Relaxed structures: MnS

Shear strain was applied to MnS between [1-100] and [0001]. The strain is the decrease of the right angle between them, in hundredths of a radian. Only the atoms relaxed in the strained cells.

MnS (P63/mmc), spin-polarized, relaxed in PBE (Quantum ESPRESSO):
{"group": "P6_3/mmc", "cell": {"a": 3.553, "c": 5.937}, "sites": [["Mn", "2a", 0, 0, 0], ["S", "2c", "1/3", "2/3", 0.25]]}

MnS (P63/mmc), +1.12% shear strain between [1-100] and [0001], spin-polarized, relaxed in PBE (Quantum ESPRESSO):
{"group": "C2/m", "cell": {"a": 6.153, "b": 3.552, "c": 5.937, "beta": 90.64}, "sites": [["Mn", "2a", 0, 0, 0], ["Mn", "2c", 0, 0, 0.5], ["S", "4i", 0.1666, 0.5, 0.25]]}

MnS (P63/mmc), +2.25% shear strain between [1-100] and [0001], spin-polarized, relaxed in PBE (Quantum ESPRESSO):
{"group": "C2/m", "cell": {"a": 6.153, "b": 3.552, "c": 5.937, "beta": 91.29}, "sites": [["Mn", "2a", 0, 0, 0], ["Mn", "2c", 0, 0, 0.5], ["S", "4i", 0.1665, 0.5, 0.25]]}

MnS (P63/mmc), +3.38% shear strain between [1-100] and [0001], spin-polarized, relaxed in PBE (Quantum ESPRESSO):
{"group": "C2/m", "cell": {"a": 6.154, "b": 3.552, "c": 5.937, "beta": 91.94}, "sites": [["Mn", "2a", 0, 0, 0], ["Mn", "2c", 0, 0, 0.5], ["S", "4i", 0.1663, 0.5, 0.25]]}
